Trigonal Mg2LuNbO6 from first principles

This crystal was derived from Mg2ScNbO6 (R3) by replacing Sc by Lu.

Structure relaxed by r2SCAN in our DFT code. Also run on that structure: the hybrid HSE06 (our DFT code). Relaxed separately: PBEsol (our DFT code) and the machine-learned potential SevenNet-0.

Computing times, on virtual CPUs of a shared AMD EPYC server
Method | k-points | One run
r2SCAN (our DFT code) | 7×7×7 | 89 s on 1 CPU
PBEsol (our DFT code) | 7×7×7 | 54 s on 1 CPU
r2SCAN+D3(BJ) (our DFT code) | 7×7×7 | 42 s on 1 CPU
MVS (VASP) | 7×7×7 | not given
HSE06 (our DFT code) | 4×4×4 | 67 s on 1 CPU
r2SCAN50 (our DFT code) | 4×4×4 | 74 s on 2 CPUs
HSE06+BSE (VASP) | 5×5×5 | not given
SevenNet-0 | n/a | under 1 s on 1 CPU
One run is the wall time to compute the 10-atom cell from scratch, at fixed geometry with those k-points, plus any analysis of its bands, orbitals and charges, which differs between methods. The time of a method with +BSE in its name includes its semilocal bands and screening, but not the run whose gap it borrows.

The crystal is trigonal (R3). Its primitive cell in extended XYZ format, in Å:
10
Lattice="2.6373 1.5227 4.74 -2.6373 1.5227 4.74 0 -3.0453 4.74" pbc="T T T"
O -0.907 -1.404 5.678
O -0.763 1.487 5.678
O 1.67 -0.083 5.678
O 0.695 1.694 7.958
O 1.119 -1.449 7.958
O -1.814 -0.245 7.958
Mg 0 0 0.007
Mg 0 0 7.135
Lu 0 0 4.07
Nb 0 0 11.289

Lu has 6 O at 2.13 to 2.32 Å; Mg has 6 O at 2.01 to 2.22 Å; Nb has 6 O at 1.94 to 2.07 Å.

Property | Method and value
Band gap (eV) | r2SCAN gives 4.19, HSE06 gives 5.42, PBEsol gives 3.75
Formation energy (eV/atom) | r2SCAN gives −3.191, PBEsol gives −2.978, SevenNet-0 gives −2.944
Volume per atom (Å³) | r2SCAN gives 11.42, PBEsol gives 11.38, SevenNet-0 gives 11.79
Mean static permittivity | r2SCAN gives 17.1, PBEsol gives 18.0
Bulk modulus (GPa) | PBEsol gives 151, SevenNet-0 gives 148
Mean electronic permittivity | r2SCAN gives 4.09, PBEsol gives 4.47
Shear modulus (GPa) | PBEsol gives 78, SevenNet-0 gives 70

In r2SCAN the gap is indirect; the valence edge is mainly O p; the conduction edge is mainly Nb d. r2SCAN50 typically makes a semiconductor's gap 2.2 eV too wide. The hybrid r2SCAN50 in our DFT code disagrees on the band gap, giving 8.89 eV.

At 0 K, r2SCAN finds no imaginary vibration at the zone centre.